Relaxed structures: WMoSiGe3

One point defect at a time was put into WMoSiGe3: Ge vacancy (next to 3 Ge, 3 Mo, 2 Si and 2 W); W vacancy. The perfect cell has 36 atoms. Its lattice was held, and the atoms relaxed.

WMoSiGe3 (Cm), relaxed in r2SCAN:
{"group": "Cm", "cell": {"a": 8.737, "b": 3.291, "c": 6.592, "beta": 112.18}, "sites": [["Ge", "2a", 0.1631, 0.5, 0.8261], ["Ge", "2a", 0.164, 0.5, 0.3373], ["Ge", "2a", 0.3364, 0, 0.1674], ["Mo", "2a", 0.4985, 0.5, 0.5024], ["Si", "2a", 0.3407, 0, 0.6719], ["W", "2a", 0.4973, 0.5, 0.9949]]}

WMoSiGe3 (Cm), relaxed in PBEsol:
{"group": "Cm", "cell": {"a": 8.733, "b": 3.274, "c": 6.556, "beta": 112.06}, "sites": [["Ge", "2a", 0.1637, 0.5, 0.8264], ["Ge", "2a", 0.1642, 0.5, 0.3374], ["Ge", "2a", 0.3361, 0, 0.1678], ["Mo", "2a", 0.4985, 0.5, 0.5024], ["Si", "2a", 0.3401, 0, 0.671], ["W", "2a", 0.4974, 0.5, 0.995]]}

A neutral Ge vacancy (next to 3 Ge, 3 Mo, 2 Si and 2 W) in WMoSiGe3 (Cm), 36-atom cell, relaxed in r2SCAN:
35
Lattice="-1.8905 4.9364 -6.101 1.8905 4.9364 6.101 8.7374 0 -0.0141" pbc="T T T"
W -1.879 4.936 -6.089
Ge 0.608 4.936 -4.98
Si 3.069 4.936 -4.093
Si 7.445 3.37 -4.027
Si 7.445 6.503 -4.027
Mo 1.304 3.238 -3.107
Mo 5.573 4.936 -3.11
Mo 1.304 6.634 -3.107
Ge -0.586 1.703 -2.063
Ge -0.586 8.17 -2.063
Ge 3.753 3.311 -2.033
Ge 3.753 6.561 -2.033
Ge 6.331 3.404 -1.132
Ge 1.578 4.936 -1.136
Ge 6.331 6.469 -1.132
Ge 1.857 1.641 -1.014
Ge 1.857 8.232 -1.014
W 4.393 1.648 0.009
W 4.352 4.936 0.028
W 4.393 8.225 0.009
W 8.754 3.224 0.103
W 8.754 6.649 0.103
Ge 6.864 1.656 1.043
Ge 2.494 3.323 1.031
Ge 6.893 4.936 1.013
Ge 2.494 6.55 1.031
Ge 6.864 8.217 1.043
Si 4.948 3.281 2.008
Si 9.322 4.936 2.03
Si 4.948 6.592 2.008
Mo 7.504 3.304 3.03
Mo 3.144 4.936 3.044
Mo 7.504 6.569 3.03
Ge 5.662 4.936 4.034
Ge 8.127 4.936 5.06

A neutral Ge vacancy (next to 3 Ge, 3 Mo, 2 Si and 2 W) in WMoSiGe3 (Cm), 36-atom cell, relaxed in PBEsol:
35
Lattice="-1.9019 4.9105 -6.0767 1.9019 4.9105 6.0767 8.7332 0 0.0036" pbc="T T T"
W -1.892 4.911 -6.066
Ge 0.6 4.911 -4.966
Si 3.059 4.911 -4.064
Si 7.438 3.358 -3.983
Si 7.438 6.463 -3.983
Mo 1.293 3.224 -3.088
Mo 5.564 4.911 -3.084
Mo 1.293 6.597 -3.088
Ge -0.591 1.687 -2.054
Ge -0.591 8.134 -2.054
Ge 3.745 3.294 -2.017
Ge 3.745 6.527 -2.017
Ge 6.333 3.39 -1.116
Ge 1.58 4.911 -1.128
Ge 6.333 6.431 -1.116
Ge 1.855 1.633 -1.008
Ge 1.855 8.188 -1.008
W 4.389 1.641 0.017
W 4.352 4.911 0.035
W 4.389 8.18 0.017
W 8.749 3.209 0.117
W 8.749 6.612 0.117
Ge 6.86 1.648 1.049
Ge 2.491 3.304 1.03
Ge 6.888 4.911 1.028
Ge 2.491 6.517 1.03
Ge 6.86 8.173 1.049
Si 4.953 3.265 2.012
Si 9.323 4.911 2.041
Si 4.953 6.556 2.012
Mo 7.506 3.284 3.031
Mo 3.148 4.911 3.036
Mo 7.506 6.537 3.031
Ge 5.666 4.911 4.026
Ge 8.134 4.911 5.051

A neutral W vacancy in WMoSiGe3 (Cm), 36-atom cell, relaxed in r2SCAN:
35
Lattice="-1.8905 4.9364 -6.101 1.8905 4.9364 6.101 8.7374 0 -0.0141" pbc="T T T"
Ge 0.583 4.936 -5.047
Si 3.038 4.936 -4.116
Mo 1.256 3.299 -3.083
Mo 5.614 4.936 -3.08
Mo 1.256 6.574 -3.083
Ge 3.749 3.267 -2.06
Ge -0.606 4.936 -2.073
Ge 3.749 6.605 -2.06
Ge 1.783 1.603 -0.999
Ge 6.209 3.282 -1.03
Ge 1.856 4.936 -1.037
Ge 6.209 6.591 -1.03
Ge 1.783 8.27 -0.999
W 4.379 1.633 0.024
W 0.012 3.311 0.033
W 4.38 4.936 0.026
W 0.012 6.562 0.033
W 4.379 8.239 0.024
Ge 6.935 1.616 1.03
Ge 6.935 8.256 1.03
Ge 2.52 3.291 1.054
Ge 6.873 4.936 1.056
Ge 2.52 6.582 1.054
Si 9.298 1.657 1.987
Si 4.974 3.269 1.992
Si 9.328 4.936 2.012
Si 4.974 6.604 1.992
Si 9.298 8.216 1.987
Mo 7.519 3.296 3.034
Mo 3.173 4.936 3.026
Mo 7.519 6.576 3.034
Ge 1.308 3.287 4.047
Ge 1.308 6.586 4.047
Ge 5.679 4.936 4.051
Ge 8.137 4.936 5.068

A neutral W vacancy in WMoSiGe3 (Cm), 36-atom cell, relaxed in PBEsol:
35
Lattice="-1.9019 4.9105 -6.0767 1.9019 4.9105 6.0767 8.7332 0 0.0036" pbc="T T T"
Ge 0.573 4.911 -5.02
Si 3.034 4.911 -4.082
Mo 1.249 3.279 -3.063
Mo 5.602 4.911 -3.051
Mo 1.249 6.542 -3.063
Ge -0.612 4.911 -2.065
Ge 3.741 3.248 -2.041
Ge 3.741 6.573 -2.041
Ge 1.78 1.589 -0.987
Ge 6.206 3.265 -1.015
Ge 1.855 4.911 -1.03
Ge 6.206 6.556 -1.015
Ge 1.78 8.232 -0.987
W 4.376 1.624 0.032
W 0.011 3.296 0.032
W 4.377 4.911 0.034
W 0.011 6.526 0.032
W 4.376 8.197 0.032
Ge 6.935 1.6 1.031
Ge 6.935 8.221 1.031
Ge 2.517 3.273 1.053
Ge 6.869 4.911 1.063
Ge 2.517 6.548 1.053
Si 9.303 1.641 1.995
Si 4.979 3.25 1.995
Si 9.33 4.911 2.025
Si 4.979 6.571 1.995
Si 9.303 8.18 1.995
Mo 7.522 3.277 3.032
Mo 3.179 4.911 3.016
Mo 7.522 6.544 3.032
Ge 1.312 3.275 4.036
Ge 5.681 4.911 4.039
Ge 1.312 6.546 4.036
Ge 8.141 4.911 5.055
